Crystal record: V5Cr4 (I4/mmm)

The starting structure is a calculated one from the Alexandria database (agm003292180).

Method
r2SCAN: meta-GGA DFT (our DFT code), gave the structure
HSE06: hybrid DFT (our DFT code), at the r2SCAN geometry
PBEsol: plane-wave DFT (our DFT code), relaxed for itself
MACE-MPA-0: machine-learned potential, relaxed for itself

Computing times, on virtual CPUs of a shared AMD EPYC server
Method | k-points | One run
r2SCAN (our DFT code) | 11×11×11 | 94 s on 1 CPU
r2SCAN (VASP) | 11×11×11 | not given
PBEsol (our DFT code) | 11×11×11 | 66 s on 1 CPU
r2SCAN+rVV10 (our DFT code) | 11×11×11 | 80 s on 1 CPU
r2SCAN-L (VASP) | 11×11×11 | not given
MGGAC (VASP) | 11×11×11 | not given
HSE06 (our DFT code) | 10×10×10 | 51 s on 16 CPUs
MACE-MPA-0 | n/a | under 1 s on 1 CPU
One run is the wall time to compute the 9-atom cell from scratch, at fixed geometry with those k-points, plus any analysis of its bands, orbitals and charges, which differs between methods.

The properties listed below are for a state with no moment on Cr. HSE06 tends to make a metal's bands too wide and its moments too large, so a GGA is often nearer to measurement. The density of states is a broadened average over interpolated bands, and can be 20% or more from the value at the Fermi level itself.

Structure
The crystal is tetragonal (I4/mmm). Its primitive cell in POSCAR format:
V5Cr4
1.0
0 0 -2.8934
4.3723 -4.3723 -1.4467
-4.3723 -4.3723 1.4467
V Cr
5 4
Direct
0 0 0
0.6747 0.3253 0.6747
0.3253 0.6747 0.3253
0 0.6747 0.6747
0 0.3253 0.3253
0.6689 0 0.3377
0.3311 0 0.6623
0.3311 0.3377 0
0.6689 0.6623 0

Properties
Formation energy (eV/atom): r2SCAN gives 0.043, PBEsol gives −0.075, MACE-MPA-0 gives −0.069
Volume per atom (Å³): r2SCAN gives 12.29, PBEsol gives 12.04, MACE-MPA-0 gives 12.57
Bulk modulus (GPa): PBEsol gives 232, MACE-MPA-0 gives 245
Density of states at E_F (states/eV per atom): r2SCAN gives 0.97, HSE06 gives 0.69, PBEsol gives 0.96
Shear modulus (GPa): PBEsol gives 55, MACE-MPA-0 gives 83
Debye temperature from elasticity (K): PBEsol gives 409, MACE-MPA-0 gives 503

It has no band gap in r2SCAN, and the states at the Fermi level are mainly V d and Cr d. It has none in HSE06 either.

Stability
At 0 K, PBEsol finds no imaginary vibration at the zone centre. In r2SCAN it is unstable against its elements.